Relaxed structures: CaAl2Ge2

In CaAl2Ge2, every Ca atom was replaced by Sr or Y. Each began in the structure of CaAl2Ge2, and the atoms and the lattice relaxed within its symmetry.

CaAl2Ge2 (P-3m1), relaxed in PBEsol (GPAW):
{"group": "P-3m1", "cell": {"a": 4.176, "c": 7.05}, "sites": [["Al", "2d", "1/3", "2/3", 0.6294], ["Ca", "1a", 0, 0, 0], ["Ge", "2d", "1/3", "2/3", 0.2564]]}

CaAl2Ge2 (P-3m1), relaxed in LAK (VASP):
{"group": "P-3m1", "cell": {"a": 4.201, "c": 7.204}, "sites": [["Al", "2d", "1/3", "2/3", 0.6265], ["Ca", "1a", 0, 0, 0], ["Ge", "2d", "1/3", "2/3", 0.2611]]}

SrAl2Ge2 (P-3m1), relaxed in PBEsol (GPAW):
{"group": "P-3m1", "cell": {"a": 4.225, "c": 7.39}, "sites": [["Al", "2d", "1/3", "2/3", 0.6248], ["Ge", "2d", "1/3", "2/3", 0.2695], ["Sr", "1a", 0, 0, 0]]}

SrAl2Ge2 (P-3m1), relaxed in PBE (Quantum ESPRESSO):
{"group": "P-3m1", "cell": {"a": 4.261, "c": 7.487}, "sites": [["Al", "2d", "1/3", "2/3", 0.6245], ["Ge", "2d", "1/3", "2/3", 0.2717], ["Sr", "1a", 0, 0, 0]]}

SrAl2Ge2 (P-3m1), relaxed in LAK (VASP):
{"group": "P-3m1", "cell": {"a": 4.265, "c": 7.538}, "sites": [["Al", "2d", "1/3", "2/3", 0.6228], ["Ge", "2d", "1/3", "2/3", 0.2737], ["Sr", "1a", 0, 0, 0]]}

YAl2Ge2 (P-3m1), relaxed in PBEsol (GPAW):
{"group": "P-3m1", "cell": {"a": 4.247, "c": 6.536}, "sites": [["Al", "2d", "1/3", "2/3", 0.6466], ["Ge", "2d", "1/3", "2/3", 0.2554], ["Y", "1a", 0, 0, 0]]}

YAl2Ge2 (P-3m1), relaxed in LAK (VASP):
{"group": "P-3m1", "cell": {"a": 4.284, "c": 6.681}, "sites": [["Al", "2d", "1/3", "2/3", 0.6465], ["Ge", "2d", "1/3", "2/3", 0.2623], ["Y", "1a", 0, 0, 0]]}

SrAl2Ge2 (P-3m1), held on the lattice of CaAl2Ge2, relaxed in PBEsol (GPAW):
{"group": "P-3m1", "cell": {"a": 4.176, "c": 7.051}, "sites": [["Al", "2d", "1/3", "2/3", 0.6287], ["Ge", "2d", "1/3", "2/3", 0.2638], ["Sr", "1a", 0, 0, 0]]}

SrAl2Ge2 (P-3m1), held on the lattice of CaAl2Ge2, relaxed in PBE (Quantum ESPRESSO):
{"group": "P-3m1", "cell": {"a": 4.205, "c": 7.154}, "sites": [["Al", "2d", "1/3", "2/3", 0.6277], ["Ge", "2d", "1/3", "2/3", 0.2661], ["Sr", "1a", 0, 0, 0]]}

SrAl2Ge2 (P-3m1), held on the lattice of CaAl2Ge2, relaxed in LAK (VASP):
{"group": "P-3m1", "cell": {"a": 4.201, "c": 7.204}, "sites": [["Al", "2d", "1/3", "2/3", 0.6258], ["Ge", "2d", "1/3", "2/3", 0.2686], ["Sr", "1a", 0, 0, 0]]}
